Relaxed structures: SrTaNb2O6

Biaxial strain was applied to SrTaNb2O6 in the (100) plane. Positive strain is tensile. Indices refer to the conventional cell of the ordered crystal (Amm2). The atoms and the rest of the lattice relaxed, so that the only stress is the imposed one.

SrTaNb2O6 (Amm2), -1% biaxial strain in the (100) plane, relaxed in LDA:
{"group": "Amm2", "cell": {"a": 2.917, "b": 11.502, "c": 7.216}, "sites": [["Nb", "4d", 0, 0.2371, 0.7319], ["O", "4d", 0, 0.1067, 0.3205], ["O", "4d", 0, 0.1778, 0.9839], ["O", "4e", 0.5, 0.109, 0.6503], ["Sr", "2b", 0.5, 0, 0.0964], ["Ta", "2a", 0, 0, 0.5306]]}

SrTaNb2O6 (Amm2), -2% biaxial strain in the (100) plane, relaxed in LDA:
{"group": "Amm2", "cell": {"a": 2.949, "b": 11.385, "c": 7.143}, "sites": [["Nb", "4d", 0, 0.236, 0.7304], ["O", "4d", 0, 0.1071, 0.3219], ["O", "4d", 0, 0.175, 0.9837], ["O", "4e", 0.5, 0.1089, 0.6489], ["Sr", "2b", 0.5, 0, 0.0952], ["Ta", "2a", 0, 0, 0.535]]}

SrTaNb2O6 (Amm2), -3% biaxial strain in the (100) plane, relaxed in LDA:
{"group": "Amm2", "cell": {"a": 2.978, "b": 11.269, "c": 7.07}, "sites": [["Nb", "4d", 0, 0.2352, 0.7289], ["O", "4d", 0, 0.1072, 0.3231], ["O", "4d", 0, 0.1723, 0.9833], ["O", "4e", 0.5, 0.1091, 0.6484], ["Sr", "2b", 0.5, 0, 0.0939], ["Ta", "2a", 0, 0, 0.5387]]}

SrTaNb2O6 (Amm2), -3% biaxial strain in the (100) plane, other dimensions held, relaxed in LDA:
{"group": "Amm2", "cell": {"a": 2.891, "b": 11.269, "c": 7.07}, "sites": [["Nb", "4d", 0, 0.2371, 0.7296], ["O", "4d", 0, 0.1064, 0.322], ["O", "4d", 0, 0.1731, 0.9832], ["O", "4e", 0.5, 0.109, 0.6521], ["Sr", "2b", 0.5, 0, 0.0895], ["Ta", "2a", 0, 0, 0.5367]]}
